Relaxed structures: Bi2SeO5

One point defect at a time was put into Bi2SeO5: Se vacancy; Xe interstitial. The perfect cell has 32 atoms. Its lattice was held, and the atoms relaxed.

Bi2SeO5 (Aem2), relaxed in LDA (SIESTA):
{"group": "Aem2", "cell": {"a": 11.037, "b": 16.153, "c": 5.489}, "sites": [["Bi", "4c", 0.1201, 0.25, 0.4989], ["Bi", "4c", 0.3837, 0.25, 0.9996], ["Bi", "8d", 0.3826, 0.0858, 0.4858], ["O", "4b", 0.5, 0, 0.249], ["O", "4c", 0.3034, 0.25, 0.3981], ["O", "8d", 0.0593, 0.1491, 0.1938], ["O", "8d", 0.2099, 0.1551, 0.7883], ["O", "8d", 0.2474, 0.0407, 0.1352], ["O", "8d", 0.498, 0.1644, 0.229], ["Se", "8d", 0.1268, 0.0827, 0.9714]]}

A neutral Se vacancy in Bi2SeO5 (Aem2), 32-atom cell, relaxed in r2SCAN+D3(BJ) (VASP):
31
Lattice="0 0 5.4825 0 -8.1388 2.7413 11.3324 0 0" pbc="T T T"
O 8.48 -0.74 0.702
O 10.413 -2.583 1.024
O 5.686 -2.556 1.079
O 5.459 -0.043 1.49
O 7.995 -4.067 2.262
Bi 6.981 -6.579 2.628
Bi 6.787 -1.345 2.64
Se 1.611 -6.908 2.79
Bi 4.222 -4.113 2.765
Bi 9.921 -3.872 2.796
O 3.129 -7.491 3.468
O 0.392 -3.376 3.474
O 3.281 -0.671 3.686
O 5.62 -5.38 3.922
O 5.46 -2.634 3.947
O 0.934 -6.171 4.133
O 9.006 -2.332 4.193
O 9.314 -5.276 4.445
O 3.262 -4.589 4.631
Bi 6.785 -4.057 5.371
Se 9.819 -1.391 5.42
Bi 4.314 -1.224 5.375
Bi 4.118 -6.918 5.499
Bi 1.496 -3.987 5.472
Se 9.842 -6.485 5.565
O 8.296 -6.959 6.065
O 2.749 -2.314 6.175
O 5.762 -5.403 6.733
O 10.501 -5.581 6.896
O 5.82 -8.117 7.048
O 2.317 -5.663 7.286

A neutral Se vacancy in Bi2SeO5 (Aem2), 32-atom cell, relaxed in rev-vdW-DF2 (VASP):
31
Lattice="0 0 5.5254 0 -8.2023 2.7627 11.351 0 0" pbc="T T T"
O 8.55 -0.693 0.739
O 10.466 -2.606 1.042
O 5.689 -2.568 1.108
O 5.509 -0.005 1.466
O 7.969 -4.132 2.259
Bi 6.997 -6.641 2.667
Bi 6.818 -1.335 2.667
Se 1.604 -6.956 2.782
Bi 4.241 -4.133 2.772
Bi 9.926 -3.924 2.82
O 3.105 -7.558 3.529
O 0.366 -3.344 3.568
O 3.259 -0.638 3.729
O 5.64 -5.423 3.968
O 5.483 -2.646 3.987
O 0.865 -6.185 4.102
O 8.941 -2.389 4.262
O 9.24 -5.362 4.46
O 3.269 -4.666 4.662
Bi 6.809 -4.067 5.417
Se 9.846 -1.421 5.449
Bi 4.316 -1.222 5.415
Bi 4.151 -6.917 5.53
Bi 1.493 -4.029 5.518
Se 9.877 -6.565 5.583
O 8.356 -7.104 6.147
O 2.751 -2.358 6.24
O 5.747 -5.436 6.799
O 10.569 -5.622 6.91
O 5.845 -8.179 7.072
O 2.366 -5.702 7.317

A neutral Xe interstitial in Bi2SeO5 (Aem2), 32-atom cell, relaxed in r2SCAN+D3(BJ) (VASP):
{"group": "C2", "cell": {"a": 16.278, "b": 5.483, "c": 11.332, "beta": 90.0}, "sites": [["Bi", "4c", 0.081, 0.4857, 0.6051], ["Bi", "4c", 0.0871, 0.991, 0.3857], ["Bi", "4c", 0.2343, 0.007, 0.1225], ["Bi", "4c", 0.2473, 0.4516, 0.3896], ["O", "2b", 0, 0.2297, 0.5], ["O", "2b", 0, 0.7119, 0.5], ["O", "4c", 0.0502, 0.3424, 0.266], ["O", "4c", 0.0834, 0.9329, 0.6943], ["O", "4c", 0.1391, 0.704, 0.1915], ["O", "4c", 0.1428, 0.3003, 0.0612], ["O", "4c", 0.1603, 0.2391, 0.4992], ["O", "4c", 0.1685, 0.7287, 0.499], ["O", "4c", 0.1777, 0.8464, 0.8823], ["O", "4c", 0.1862, 0.2668, 0.7611], ["O", "4c", 0.2092, 0.1078, 0.2923], ["Se", "4c", 0.0759, 0.4808, 0.1375], ["Se", "4c", 0.1165, 0.0659, 0.8199], ["Xe", "2a", 0, 0.9233, 0]]}

A neutral Xe interstitial in Bi2SeO5 (Aem2), 32-atom cell, relaxed in rev-vdW-DF2 (VASP):
{"group": "C2", "cell": {"a": 16.405, "b": 5.525, "c": 11.351, "beta": 90.0}, "sites": [["Bi", "4c", 0.0815, 0.4889, 0.6055], ["Bi", "4c", 0.0865, 0.9938, 0.3849], ["Bi", "4c", 0.2337, 0.0074, 0.1216], ["Bi", "4c", 0.2478, 0.4574, 0.3893], ["O", "2b", 0, 0.2344, 0.5], ["O", "2b", 0, 0.7172, 0.5], ["O", "4c", 0.0413, 0.3228, 0.2514], ["O", "4c", 0.0855, 0.9266, 0.695], ["O", "4c", 0.1407, 0.6903, 0.1995], ["O", "4c", 0.1442, 0.3021, 0.0523], ["O", "4c", 0.1605, 0.241, 0.4996], ["O", "4c", 0.1683, 0.7299, 0.4965], ["O", "4c", 0.1801, 0.8477, 0.8871], ["O", "4c", 0.1855, 0.2719, 0.7598], ["O", "4c", 0.2068, 0.1157, 0.2909], ["Se", "4c", 0.0766, 0.4817, 0.1316], ["Se", "4c", 0.1172, 0.0649, 0.8216], ["Xe", "2a", 0, 0.9295, 0]]}
